Relaxed structures: BaIrRhSi2

One point defect at a time was put into BaIrRhSi2: Ir-on-Si antisite; Rh vacancy. The perfect cell has 25 atoms. Its lattice was held, and the atoms relaxed.

A neutral Ir-on-Si antisite in BaIrRhSi2 (I-4m2), 25-atom cell, relaxed in r2SCAN (VASP):
25
Lattice="-2.0585 6.1755 6.0722 -6.1755 -2.0585 -6.0722 2.0585 -6.1755 6.0722" pbc="T T T"
Ir -6.176 0 -3.063
Rh -4.052 -2.059 -2.942
Ir -2.059 -2.059 -0.887
Ba -4.176 -4.169 -0.051
Ba -4.176 0.057 -0.051
Si -2.059 -2.059 1.508
Si -2.009 -6.222 1.923
Si -6.135 2.112 1.926
Si -2.108 2.105 1.923
Rh -2.074 -4.088 2.914
Ir -0.04 -2.076 2.911
Ir -4.077 -2.041 2.911
Rh -2.043 -0.029 2.914
Rh -6.176 0 3.01
Ir -4.117 2.127 3.132
Si -4.109 -4.079 4.088
Si -0.041 -4.112 4.086
Si -4.076 -0.005 4.086
Si -0.008 -0.038 4.088
Ba -6.117 -2.006 6.021
Ba -1.999 2.002 6.021
Ba -2.059 -2.059 6.069
Si -0.04 -0.054 7.998
Rh -0.065 -2.058 9.203
Ir -2.058 -0.069 9.204

A neutral Ir-on-Si antisite in BaIrRhSi2 (I-4m2), 25-atom cell, relaxed in PBEsol (VASP):
25
Lattice="-2.0492 6.1475 5.8482 -6.1475 -2.0492 -5.8482 2.0492 -6.1475 5.8482" pbc="T T T"
Ir -6.147 0 -2.955
Rh -4.037 -2.045 -2.862
Ir -2.049 -2.049 -0.926
Ba -4.157 -4.142 -0.045
Ba -4.156 0.052 -0.042
Si -2.049 -2.049 1.45
Si -2.006 -6.174 1.778
Si -6.121 2.092 1.79
Si -2.092 2.076 1.778
Rh -2.063 -4.071 2.833
Ir -0.038 -2.068 2.834
Ir -4.061 -2.031 2.834
Rh -2.035 -0.028 2.833
Rh -6.147 0 2.908
Ir -4.099 2.121 2.999
Si -4.101 -4.069 4.007
Si -0.035 -4.106 4.015
Si -4.064 0.008 4.015
Si 0.003 -0.029 4.007
Ba -6.089 -2.006 5.804
Ba -2.049 -2.049 5.847
Ba -1.991 1.997 5.806
Si -0.026 -0.042 7.638
Rh -0.061 -2.054 8.835
Ir -2.048 -0.071 8.847

A neutral Rh vacancy in BaIrRhSi2 (I-4m2), 25-atom cell, relaxed in r2SCAN (VASP):
{"group": "I-4", "cell": {"a": 9.206, "c": 12.144}, "sites": [["Ba", "2a", 0, 0, 0], ["Ba", "8g", 0.1029, 0.3012, 0.4994], ["Ir", "2d", 0, 0.5, 0.75], ["Ir", "8g", 0.1, 0.8055, 0.2509], ["Rh", "8g", 0.1043, 0.7993, 0.7476], ["Si", "4e", 0, 0, 0.3493], ["Si", "8g", 0.0935, 0.3144, 0.172], ["Si", "8g", 0.0954, 0.299, 0.8461]]}

A neutral Rh vacancy in BaIrRhSi2 (I-4m2), 25-atom cell, relaxed in PBEsol (VASP):
{"group": "I-4", "cell": {"a": 9.164, "c": 11.696}, "sites": [["Ba", "2a", 0, 0, 0], ["Ba", "8g", 0.1038, 0.3022, 0.4997], ["Ir", "2d", 0, 0.5, 0.75], ["Ir", "8g", 0.1002, 0.8067, 0.2519], ["Rh", "8g", 0.1045, 0.7998, 0.7473], ["Si", "4e", 0, 0, 0.3567], ["Si", "8g", 0.0922, 0.3161, 0.1686], ["Si", "8g", 0.0955, 0.299, 0.8506]]}
